Relaxed structures: TaTi2VSi4

In TaTi2VSi4, every Ta atom was replaced by Zr or Nb. Each began in the structure of TaTi2VSi4, and the atoms and the lattice relaxed within its symmetry.

NbTi2VSi4 (Pmm2), unstable to distortion according to a learned potential, relaxed in PBEsol (GPAW):
{"group": "Pmm2", "cell": {"a": 3.484, "b": 7.513, "c": 4.342}, "sites": [["Nb", "1c", 0.5, 0, 0.5462], ["Si", "2g", 0, 0.2532, 0.5562], ["Si", "2h", 0.5, 0.2461, 0.0511], ["Ti", "1b", 0, 0.5, 0.0499], ["Ti", "1d", 0.5, 0.5, 0.5486], ["V", "1a", 0, 0, 0.0467]]}

ZrTi2VSi4 (Pmm2), held on the lattice of TaTi2VSi4, relaxed in PBEsol (GPAW):
{"group": "Pmm2", "cell": {"a": 3.474, "b": 7.522, "c": 4.355}, "sites": [["Si", "2g", 0, 0.2615, 0.5984], ["Si", "2h", 0.5, 0.2496, 0.0245], ["Ti", "1b", 0, 0.5, 0.0894], ["Ti", "1d", 0.5, 0.5, 0.5755], ["V", "1a", 0, 0, 0.9997], ["Zr", "1c", 0.5, 0, 0.4958]]}
